Relaxed structures: YAl2

In YAl2, one Al atom in 16 was replaced by Ga or Pb. All runs used one cell of 24 atoms, in which the atoms and the lattice relaxed.

Ga substituting for Al in YAl2 (Fd-3m), 1 in 16, relaxed in PBE (VASP):
{"group": "R-3m", "cell": {"a": 11.118, "c": 13.65}, "sites": [["Al", "9e", 0, 0.5, 0], ["Al", "18g", 0, 0.2504, 0.5], ["Al", "18h", 0.0832, 0.1663, 0.1676], ["Ga", "3a", 0, 0, 0], ["Y", "6c", 0, 0, 0.3755], ["Y", "18h", 0.0005, 0.5002, 0.6248]]}

Pb substituting for Al in YAl2 (Fd-3m), 1 in 16, relaxed in PBE (VASP):
{"group": "R-3m", "cell": {"a": 11.156, "c": 13.898}, "sites": [["Al", "9e", 0, 0.5, 0], ["Al", "18g", 0, 0.2504, 0.5], ["Al", "18h", 0.0842, 0.1685, 0.1759], ["Pb", "3a", 0, 0, 0], ["Y", "6c", 0, 0, 0.3779], ["Y", "18h", 0.0021, 0.501, 0.3762]]}
